Relaxed structures: BaZnIn4

Films of BaZnIn4 with (110) faces were cut to different thicknesses. Each has the bulk's composition, and bare surfaces. Indices refer to the conventional cell of the ordered crystal (Cmcm). The in-plane lattice was held at the bulk's, and all atoms relaxed.

BaZnIn4 (Cmcm), relaxed in PBEsol:
{"group": "Cmcm", "cell": {"a": 4.634, "b": 17.893, "c": 7.537}, "sites": [["Ba", "4c", 0, 0.3818, 0.75], ["In", "4a", 0, 0, 0], ["In", "4c", 0, 0.427, 0.25], ["In", "8f", 0, 0.182, 0.5531], ["Zn", "4c", 0, 0.2706, 0.25]]}

The (110) surface of BaZnIn4 (Cmcm), 4.5 Å film, relaxed in r2SCAN:
12
Lattice="7.6319 0 0 0 9.3722 0 0 0 16.8308" pbc="T T F"
Ba 5.724 1.449 6.699
In 1.908 0.606 6.92
In 4.262 4.852 7.284
In 7.186 4.852 7.284
Zn 1.908 3.452 7.389
In 0 8.194 8.415
In 3.816 8.194 8.415
Zn 5.724 3.564 9.442
In 0.446 2.164 9.546
In 3.37 2.164 9.546
In 5.724 6.41 9.91
Ba 1.908 5.567 10.131

The (110) surface of BaZnIn4 (Cmcm), 4.5 Å film, relaxed in PBEsol:
12
Lattice="7.5367 0 0 0 9.2416 0 0 0 16.8308" pbc="T T F"
Ba 5.653 1.477 6.754
In 1.884 0.589 6.866
In 4.19 4.852 7.302
In 7.115 4.852 7.302
Zn 1.884 3.374 7.39
In 0 8.08 8.415
In 3.768 8.08 8.415
Zn 5.653 3.544 9.441
In 0.422 2.066 9.529
In 3.347 2.066 9.529
In 5.653 6.329 9.965
Ba 1.884 5.441 10.077

The (110) surface of BaZnIn4 (Cmcm), 9.0 Å film, relaxed in r2SCAN:
24
Lattice="7.6319 0 0 0 9.3722 0 0 0 21.3166" pbc="T T F"
Ba 5.724 1.365 6.666
Zn 1.908 3.112 7.171
In 4.235 4.683 7.253
In 7.213 4.683 7.253
In 1.908 0.066 7.351
In 4.231 7.612 7.971
In 7.217 7.612 7.971
In 0.426 2.098 9.371
In 3.39 2.098 9.371
Zn 5.724 3.461 9.478
Ba 1.908 5.672 10.048
In 5.724 6.118 10.385
In 1.908 9.092 10.932
Ba 5.724 0.166 11.269
Zn 1.908 2.377 11.839
In 4.242 3.739 11.945
In 7.206 3.739 11.945
In 0.415 7.598 13.345
In 3.401 7.598 13.345
In 5.724 5.771 13.965
In 0.419 1.155 14.063
In 3.397 1.155 14.063
Zn 5.724 2.726 14.146
Ba 1.908 4.473 14.651

The (110) surface of BaZnIn4 (Cmcm), 9.0 Å film, relaxed in PBEsol:
24
Lattice="7.5367 0 0 0 9.2416 0 0 0 21.3166" pbc="T T F"
Ba 5.653 1.454 6.712
In 1.884 0.21 7.202
Zn 1.884 3.145 7.15
In 4.174 4.751 7.33
In 7.131 4.751 7.33
In 4.13 7.67 8.176
In 7.175 7.67 8.176
In 0.397 2.091 9.342
In 3.372 2.091 9.342
Zn 5.653 3.523 9.517
Ba 1.884 5.527 10.058
In 5.653 6.123 10.552
In 1.884 8.874 10.764
Ba 5.653 0.229 11.258
Zn 1.884 2.234 11.799
In 4.165 3.665 11.975
In 7.14 3.665 11.975
In 0.361 7.328 13.14
In 3.407 7.328 13.14
In 0.405 1.005 13.987
In 3.363 1.005 13.987
In 5.653 5.546 14.114
Zn 5.653 2.611 14.167
Ba 1.884 4.303 14.605

The (110) surface of BaZnIn4 (Cmcm), 13.5 Å film, relaxed in r2SCAN:
36
Lattice="7.6319 0 0 0 9.3722 0 0 0 25.8024" pbc="T T F"
Ba 5.724 1.446 6.66
In 1.908 0.185 7.159
Zn 1.908 3.135 7.177
In 4.234 4.741 7.266
In 7.214 4.741 7.266
In 4.206 7.693 7.908
In 7.242 7.693 7.908
In 0.422 2.142 9.378
In 3.394 2.142 9.378
Zn 5.724 3.545 9.55
Ba 1.908 5.622 9.989
In 5.724 6.197 10.286
In 1.908 9.012 10.825
Ba 5.724 0.184 11.096
Zn 1.908 2.334 11.828
In 4.225 3.832 12.067
In 7.223 3.832 12.067
In 0 7.016 12.901
In 3.816 7.016 12.901
In 0.409 0.828 13.736
In 3.407 0.828 13.736
Zn 5.724 2.325 13.974
Ba 1.908 4.476 14.707
In 5.724 5.02 14.977
In 1.908 7.835 15.516
Ba 5.724 8.41 15.814
Zn 1.908 1.114 16.253
In 4.238 2.517 16.425
In 7.21 2.517 16.425
In 0.39 6.339 17.895
In 3.426 6.339 17.895
In 0.418 9.29 18.537
In 3.398 9.29 18.537
Zn 5.724 1.525 18.625
In 5.724 4.474 18.643
Ba 1.908 3.213 19.143

The (110) surface of BaZnIn4 (Cmcm), 13.5 Å film, relaxed in PBEsol:
36
Lattice="7.5367 0 0 0 9.2416 0 0 0 25.8024" pbc="T T F"
Ba 5.653 1.653 6.685
In 1.884 0.513 6.961
Zn 1.884 3.37 7.217
In 4.183 4.972 7.418
In 7.122 4.972 7.418
In 4.037 7.978 8.232
In 7.268 7.978 8.232
In 0.395 2.13 9.321
In 3.373 2.13 9.321
Zn 5.653 3.59 9.61
Ba 1.884 5.532 10.056
In 5.653 6.229 10.325
In 1.884 8.847 10.734
Ba 5.653 0.3 11.18
Zn 1.884 2.252 11.761
In 4.167 3.781 12.083
In 7.138 3.781 12.083
In 0 6.918 12.901
In 3.768 6.918 12.901
In 0.399 0.813 13.719
In 3.37 0.813 13.719
Zn 5.653 2.342 14.042
Ba 1.884 4.295 14.623
In 5.653 4.99 15.069
In 1.884 7.607 15.477
Ba 5.653 8.304 15.747
Zn 1.884 1.004 16.192
In 4.164 2.464 16.481
In 7.141 2.464 16.481
In 0.268 5.858 17.57
In 3.5 5.858 17.57
In 0.415 8.864 18.385
In 3.353 8.864 18.385
Zn 5.653 1.224 18.585
In 5.653 4.081 18.841
Ba 1.884 2.941 19.117
